Relaxed structures: IrCoGeSi

Films of IrCoGeSi were cut with (001) or (100) faces. Each has the bulk's composition, and bare surfaces. Indices refer to the conventional cell of the ordered crystal (P21). The in-plane lattice was held at the bulk's, and all atoms relaxed.

The (001) surface of IrCoGeSi (P21), 9.6 Å film, relaxed in PBE (VASP):
16
Lattice="4.6382 0 0 0 4.7807 0 0 0 21.3588" pbc="T T F"
Si 4.034 0.837 6.831
Ir 1.698 1.623 6.804
Ge 1.744 4 7.201
Co 4.04 3.16 7.691
Co 0.314 0.622 8.982
Ge 2.704 1.609 9.046
Si 0.327 3.169 9.778
Ir 2.764 4.103 10.053
Ir 1.55 1.712 11.305
Si 3.988 0.779 11.581
Ge 1.611 3.999 12.313
Co 4.001 3.012 12.376
Co 0.275 0.769 13.668
Ge 2.571 1.61 14.158
Si 0.281 3.227 14.527
Ir 2.617 4.014 14.555
